SrPdCoAs2 (I-4m2)

This crystal was modelled from SrCuCoAs2 (I-4m2; itself made from SrNi2As2 by substitution) by replacing Cu by Pd.

PBEsol: plane-wave DFT (VASP), gave the structure
MACE-MPA-0: machine-learned potential, relaxed for itself
TPSS: meta-GGA DFT (VASP), at the PBEsol geometry

Computing times, on virtual CPUs of a shared server
Method | k-points | One run
PBEsol (VASP) | 9×9×9 | 2.9 min on 2 CPUs
TPSS (VASP) | 9×9×9 | 15 min on 4 CPUs
MACE-MPA-0 | n/a | under 1 s on 1 CPU
One run is the wall time to compute the 5-atom cell from scratch, at fixed geometry with those k-points, plus any analysis of its bands, orbitals and charges, which differs between methods.

The density of states is a broadened average over interpolated bands, and can be 20% or more from the value at the Fermi level itself. Bulk SrPdCoAs2 was computed with parallel spins. At its relaxed geometry under PBEsol, the lower of two antiparallel starts ends within 15 meV per magnetic atom, so the true order is left open.

Property | PBEsol | MACE-MPA-0 | TPSS
Formation energy (eV/atom) | −0.634 | −0.615 | n/a
Spin moment per atom (μB) | 0.26 | n/a | 0.30
Volume per atom (Å³) | 18.41 | 19.68 | n/a
Bulk modulus (GPa) | n/a | 57 | n/a
Density of states at E_F (states/eV per atom) | 0.74 | n/a | 0.56

It has no band gap in PBEsol, and the states at the Fermi level are mainly Co d.

At 0 K, MACE-MPA-0 finds no imaginary vibration in a supercell of 40 atoms.

The crystal is tetragonal (I-4m2). Its primitive cell in POSCAR format:
SrPdCoAs2
1.0
0 -4.1727 0
-4.1727 0 0
2.0863 -2.0863 -5.2867
Co Pd As Sr
1 1 2 1
Direct
0.25 0.25 0.5
0.75 0.75 0.5
0.6302 0.3698 0.7396
0.3698 0.6302 0.2604
0 0 0